Relaxed structures: Mo2RuNi

The outermost plane of Ni on both faces of a (100) film of Mo2RuNi was replaced by Cu, Ag or Pt. The film has 16 atoms in its cell. They relaxed, at the in-plane lattice that an earlier step gave it.

A (100) film of Mo2RuNi, about 8 Å thick ({110} on the underlying tetragonal axes), relaxed in PBEsol:
16
Lattice="7.5633 0 0 0 3.7826 0 0 0 18.6771" pbc="T T F"
Mo 1.859 0 6.589
Mo 5.704 0 6.589
Ru 0 1.891 6.577
Ni 3.782 1.891 6.662
Mo 1.861 1.891 8.342
Mo 5.702 1.891 8.342
Ni 0 0 8.408
Ru 3.782 0 8.364
Mo 1.92 0 10.335
Mo 5.643 0 10.335
Ru 0 1.891 10.313
Ni 3.782 1.891 10.269
Ni 0 0 12.015
Ru 3.782 0 12.1
Mo 1.923 1.891 12.088
Mo 5.641 1.891 12.088

A (100) film of Mo2RuNi, about 8 Å thick ({110} on the underlying tetragonal axes), relaxed in r2SCAN:
16
Lattice="7.5633 0 0 0 3.7826 0 0 0 18.6771" pbc="T T F"
Ru 0 1.891 6.547
Mo 1.869 0 6.554
Mo 5.694 0 6.554
Ni 3.782 1.891 6.634
Mo 1.863 1.891 8.327
Mo 5.7 1.891 8.327
Ni 0 0 8.394
Ru 3.782 0 8.365
Mo 1.919 0 10.35
Mo 5.645 0 10.35
Ru 0 1.891 10.313
Ni 3.782 1.891 10.283
Ni 0 0 12.043
Ru 3.782 0 12.13
Mo 1.913 1.891 12.123
Mo 5.651 1.891 12.123

A (100) film of Mo2RuNi, about 8 Å thick ({110} on the underlying tetragonal axes), with Cu for the outermost Ni, relaxed in PBEsol:
16
Lattice="7.5633 0 0 0 3.7826 0 0 0 18.522" pbc="T T F"
Mo 1.794 0 6.495
Mo 5.769 0 6.495
Ru 0 1.891 6.534
Cu 3.782 1.891 6.485
Ru 3.782 0 8.269
Mo 1.861 1.891 8.275
Mo 5.703 1.891 8.275
Ni 0 0 8.36
Mo 1.921 0 10.247
Mo 5.642 0 10.247
Ni 3.782 1.891 10.162
Ru 0 1.891 10.253
Cu 0 0 12.037
Ru 3.782 0 11.988
Mo 1.987 1.891 12.027
Mo 5.576 1.891 12.027

A (100) film of Mo2RuNi, about 8 Å thick ({110} on the underlying tetragonal axes), with Cu for the outermost Ni, relaxed in r2SCAN:
16
Lattice="7.5633 0 0 0 3.7826 0 0 0 18.522" pbc="T T F"
Mo 1.803 0 6.448
Mo 5.76 0 6.448
Cu 3.782 1.891 6.449
Ru 0 1.891 6.514
Ni 0 0 8.344
Ru 3.782 0 8.271
Mo 1.865 1.891 8.261
Mo 5.698 1.891 8.261
Ni 3.782 1.891 10.178
Mo 1.917 0 10.261
Mo 5.647 0 10.261
Ru 0 1.891 10.251
Ru 3.782 0 12.008
Cu 0 0 12.073
Mo 1.979 1.891 12.074
Mo 5.585 1.891 12.074

A (100) film of Mo2RuNi, about 8 Å thick ({110} on the underlying tetragonal axes), with Ag for the outermost Ni, relaxed in PBEsol:
16
Lattice="7.5633 0 0 0 3.7826 0 0 0 18.522" pbc="T T F"
Ag 3.782 1.891 6.184
Mo 1.703 0 6.506
Mo 5.86 0 6.506
Ru 0 1.891 6.533
Ru 3.782 0 8.225
Mo 1.848 1.891 8.282
Mo 5.715 1.891 8.282
Ni 0 0 8.425
Ni 3.782 1.891 10.097
Mo 1.934 0 10.24
Mo 5.63 0 10.24
Ru 0 1.891 10.297
Ru 3.782 0 11.989
Mo 2.079 1.891 12.016
Mo 5.485 1.891 12.016
Ag 0 0 12.338

A (100) film of Mo2RuNi, about 8 Å thick ({110} on the underlying tetragonal axes), with Ag for the outermost Ni, relaxed in r2SCAN:
16
Lattice="7.5633 0 0 0 3.7826 0 0 0 18.522" pbc="T T F"
Ag 3.782 1.891 6.115
Mo 1.705 0 6.45
Mo 5.858 0 6.45
Ru 0 1.891 6.534
Ru 3.782 0 8.231
Mo 1.864 1.891 8.266
Mo 5.7 1.891 8.266
Ni 0 0 8.401
Ni 3.782 1.891 10.121
Mo 1.918 0 10.256
Mo 5.645 0 10.256
Ru 0 1.891 10.291
Ru 3.782 0 11.988
Mo 2.077 1.891 12.072
Mo 5.487 1.891 12.072
Ag 0 0 12.407

A (100) film of Mo2RuNi, about 8 Å thick ({110} on the underlying tetragonal axes), with Pt for the outermost Ni, relaxed in PBEsol:
16
Lattice="7.5633 0 0 0 3.7826 0 0 0 18.522" pbc="T T F"
Pt 3.782 1.891 6.397
Mo 1.778 0 6.482
Mo 5.785 0 6.482
Ru 0 1.891 6.5
Ru 3.782 0 8.274
Mo 1.836 1.891 8.271
Mo 5.727 1.891 8.271
Ni 0 0 8.37
Ru 0 1.891 10.248
Ni 3.782 1.891 10.152
Mo 1.945 0 10.251
Mo 5.618 0 10.251
Ru 3.782 0 12.022
Mo 2.004 1.891 12.04
Mo 5.56 1.891 12.04
Pt 0 0 12.125

A (100) film of Mo2RuNi, about 8 Å thick ({110} on the underlying tetragonal axes), with Pt for the outermost Ni, relaxed in r2SCAN:
16
Lattice="7.5633 0 0 0 3.7826 0 0 0 18.522" pbc="T T F"
Mo 1.776 0 6.447
Mo 5.787 0 6.447
Pt 3.782 1.891 6.358
Ru 0 1.891 6.483
Ru 3.782 0 8.265
Mo 1.836 1.891 8.258
Mo 5.727 1.891 8.258
Ni 0 0 8.365
Ni 3.782 1.891 10.157
Mo 1.946 0 10.264
Mo 5.618 0 10.264
Ru 0 1.891 10.257
Ru 3.782 0 12.039
Mo 2.005 1.891 12.075
Mo 5.558 1.891 12.075
Pt 0 0 12.164
